Orthorhombic TaVCo from first principles

TaVCo was derived from Ta2Co (I4/mcm) by replacing 50% of the Ta by V in an ordered pattern.

Method
We optimised the atoms and lattice with plane-wave r2SCAN in our DFT code, keeping the symmetry. For comparison we relaxed it with the hybrid HSEsol (our DFT code), PBEsol (our DFT code) and the machine-learned potential MACE-MPA-0.

Computing times, on virtual CPUs of a shared AMD EPYC server
Method | k-points | One run
r2SCAN (our DFT code) | 9×9×9 | 75 s on 1 CPU
r2SCAN (VASP) | 9×9×9 | not given
PBEsol (our DFT code) | 9×9×9 | 47 s on 1 CPU
r2SCAN (our DFT code, second run) | 9×9×9 | 58 s on 1 CPU
HSEsol (our DFT code) | 7×7×7 | 56 s on 4 CPUs
MACE-MPA-0 | n/a | under 1 s on 1 CPU
One run is the wall time to compute the 6-atom cell from scratch, at fixed geometry with those k-points, plus any analysis of its bands, orbitals and charges, which differs between methods.

The properties listed below are for a state with no moment on Co. HSEsol tends to make a metal's bands too wide and its moments too large, so a GGA is often nearer to measurement. HSEsol is HSE06's screened hybrid on PBEsol in place of PBE. The density of states is a broadened average over interpolated bands, and can be 20% or more from the value at the Fermi level itself.

Properties
Formation energy (eV/atom): r2SCAN gives −0.079, PBEsol gives −0.162, MACE-MPA-0 gives −0.166
Volume per atom (Å³): r2SCAN gives 13.90, HSEsol gives 13.46, PBEsol gives 13.69, MACE-MPA-0 gives 14.23
Bulk modulus (GPa): MACE-MPA-0 gives 178
Density of states within 0.4 eV of E_F (states/eV per atom): r2SCAN gives 1.02, HSEsol gives 0.67, PBEsol gives 1.10

It has no band gap in r2SCAN, and the states at the Fermi level are mainly V d and Co d. It has none in HSEsol either. The hybrid HSE06 in our DFT code has no result, as its relaxation didn't settle in 14 steps.

Stability
At 0 K, PBEsol finds no imaginary vibration at the zone centre. Its r2SCAN energy of mixing from Ta2Co and V2Co in the I4/mcm structure is +30 meV/atom.

Structure
Orthorhombic, Ima2 (No. 46), with a = 4.840 Å, b = 5.909 Å, c = 5.834 Å
Co 4a (0, 0, 0.242)
V 4b (1/4, 0.332, 0.413)
Ta 4b (1/4, 0.653, 0.095)